Relaxed structures: IrCu5Al4

Films of IrCu5Al4 with (010) faces were cut to different thicknesses. Each has the bulk's composition, and bare surfaces. Indices refer to the conventional cell of the ordered crystal (C2/m). The in-plane lattice was held at the bulk's, and all atoms relaxed.

The (010) surface of IrCu5Al4 (C2/m), 4.0 Å film, relaxed in PBEsol (Quantum ESPRESSO):
20
Lattice="9.9134 -0.0292 0 -0.1382 6.8849 0 0 0 14.996" pbc="T T F"
Al 0.97 1.119 6.441
Cu 3.555 1.143 6.364
Cu 6.22 5.713 6.364
Al 8.805 5.737 6.441
Cu 4.888 3.428 6.465
Cu 2.455 3.302 6.566
Cu 7.32 3.553 6.566
Al 6.261 1.392 6.79
Ir -0.069 3.442 6.772
Al 3.514 5.464 6.79
Ir 4.957 -0.015 8.224
Al 8.54 2.007 8.206
Al 1.236 4.849 8.206
Cu 2.433 0.125 8.43
Cu 7.342 6.73 8.43
Cu 0 0 8.531
Cu 1.332 2.285 8.632
Al 3.918 2.309 8.555
Al 5.857 4.547 8.555
Cu 8.443 4.571 8.632

The (010) surface of IrCu5Al4 (C2/m), 6.0 Å film, relaxed in PBEsol (Quantum ESPRESSO):
30
Lattice="9.9134 -0.0292 0 -0.1382 6.8849 0 0 0 16.992" pbc="T T F"
Al 0.941 1.082 6.326
Al 8.834 5.773 6.326
Cu 4.888 3.428 6.411
Cu 3.532 1.074 6.49
Cu 2.448 3.285 6.549
Cu 7.327 3.571 6.549
Cu 6.243 5.782 6.49
Ir -0.069 3.442 6.669
Al 6.241 1.404 6.835
Al 3.534 5.451 6.835
Cu 0 0 8.496
Ir 4.957 -0.015 8.496
Cu 7.524 0.014 8.496
Cu 1.359 2.16 8.496
Al 8.657 2.217 8.496
Al 3.935 2.408 8.496
Al 5.84 4.448 8.496
Al 1.118 4.639 8.496
Cu 8.416 4.696 8.496
Cu 2.251 6.842 8.496
Al 6.241 1.404 10.157
Al 3.534 5.451 10.157
Ir -0.069 3.442 10.323
Cu 2.448 3.285 10.443
Cu 7.327 3.571 10.443
Cu 3.532 1.074 10.502
Cu 6.243 5.782 10.502
Cu 4.888 3.428 10.581
Al 0.941 1.082 10.666
Al 8.834 5.773 10.666

The (010) surface of IrCu5Al4 (C2/m), 8.0 Å film, relaxed in PBEsol (Quantum ESPRESSO):
40
Lattice="9.9134 -0.0292 0 -0.1382 6.8849 0 0 0 18.9879" pbc="T T F"
Cu 4.888 3.428 6.3
Al 0.946 1.138 6.392
Cu 3.557 1.06 6.393
Al 8.829 5.718 6.392
Cu 6.218 5.795 6.393
Cu 2.427 3.251 6.533
Cu 7.348 3.605 6.533
Al 6.267 1.442 6.821
Ir -0.069 3.442 6.846
Al 3.508 5.414 6.821
Ir 4.957 -0.015 8.392
Cu 7.51 -0.003 8.443
Al 3.947 2.444 8.376
Al 5.828 4.411 8.376
Cu 2.265 6.859 8.443
Cu 0 0 8.466
Cu 1.401 2.216 8.644
Al 8.646 2.176 8.623
Cu 8.374 4.64 8.644
Al 1.13 4.68 8.623
Cu 3.486 1.212 10.344
Cu 6.289 5.644 10.344
Al 6.155 1.223 10.365
Al 3.62 5.633 10.365
Cu 4.888 3.428 10.522
Cu 7.291 3.402 10.545
Cu 2.484 3.454 10.545
Al 0.94 0.983 10.612
Ir -0.069 3.442 10.596
Al 8.835 5.872 10.612
Ir 4.957 -0.015 12.142
Al 8.534 1.957 12.167
Al 1.241 4.899 12.167
Cu 2.46 0.177 12.455
Cu 7.315 6.678 12.455
Al 3.941 2.29 12.596
Cu 1.33 2.367 12.595
Cu 8.445 4.488 12.595
Al 5.834 4.565 12.596
Cu 0 0 12.688
